LiTiCoSn (F-43m)

LiTiCoSn was built from LiZrRhSn (F-43m) by replacing Zr by Ti, then replacing Rh by Co.

Structure relaxed by PBEsol in the program Quantum ESPRESSO. Relaxed separately: the hybrid HSE06 (VASP), the machine-learned potential PET-OMat-S and r2SCAN (GPAW).

Computing times, on virtual CPUs of a shared Intel Xeon server
Method | k-points | One run
PBEsol (Quantum ESPRESSO) | 8×8×8 | 2.7 min on 1 CPU
r2SCAN (GPAW) | 8×8×8 | not given
DD-r2SCANH (VASP) | 5×5×5 | not given
HSE06 (VASP) | 4×4×4 | not given
RPA@r2SCAN (VASP) | n/a | not given
PET-OMat-S | n/a | under 1 s on 1 CPU
One run is the wall time to compute the 4-atom cell from scratch, at fixed geometry with those k-points, plus any analysis of its bands, orbitals and charges, which differs between methods. One run of DD-r2SCANH (VASP) leaves out the run for its permittivity. Semilocal runs correct the energies, forces and stresses of HSE06 (VASP) for a coarse k-mesh, and a single run's time leaves them out. The RPA's time for a cell covers about twenty starts of its program, on the primitive cell and several k-meshes, which count as one run.

The properties listed below are for a state with no moment on Co. The HSE06 k-mesh is coarse, which can put its gap about 0.05 eV off.

The crystal is cubic, F-43m (No. 216), with a = 6.029 Å. Its sites are Li 4a (0, 0, 0); Ti 4c (1/4, 1/4, 1/4); Co 4b (0, 0, 1/2); Sn 4d (1/4, 1/4, 3/4).

Band gap (eV): PBEsol gives 1.07, HSE06 gives 1.56, r2SCAN gives 1.15
Formation energy (eV/atom): PBEsol gives −0.472, HSE06 gives −0.332, PET-OMat-S gives −0.431, r2SCAN gives −0.393
Volume per atom (Å³): PBEsol gives 13.69, HSE06 gives 13.69, PET-OMat-S gives 14.32, r2SCAN gives 13.98
Bulk modulus (GPa): PBEsol gives 134, HSE06 gives 137, PET-OMat-S gives 118, r2SCAN gives 135
Harmonic-mean electron mass (m_e): PBEsol gives 4.535, HSE06 gives 3.412, r2SCAN gives 4.045
Harmonic-mean hole mass (m_e): PBEsol gives 1.33, HSE06 gives 1.08, r2SCAN gives 1.25
Shear modulus (GPa): PBEsol gives 77, HSE06 gives 79, PET-OMat-S gives 66, r2SCAN gives 77
Debye temperature from elasticity (K): PBEsol gives 458, HSE06 gives 463, PET-OMat-S gives 426, r2SCAN gives 460

In PBEsol the gap is indirect; the valence edge is mainly Co d and Ti d; the conduction edge is mainly Co d and Ti d.

At 0 K, PBEsol finds no imaginary vibration at the zone centre. The RPA's numerical error is about 5 meV per atom in a crystal with a clear gap and 15 in one without, or at times three times that, so it doesn't resolve smaller differences. Its formation energies count from magnetic elements whose own energies can be 0.1 to 0.2 eV per atom off. In RPA@r2SCAN (VASP), at the PBEsol geometry and so with some strain energy, this crystal's formation energy from the elements is −0.455 eV/atom.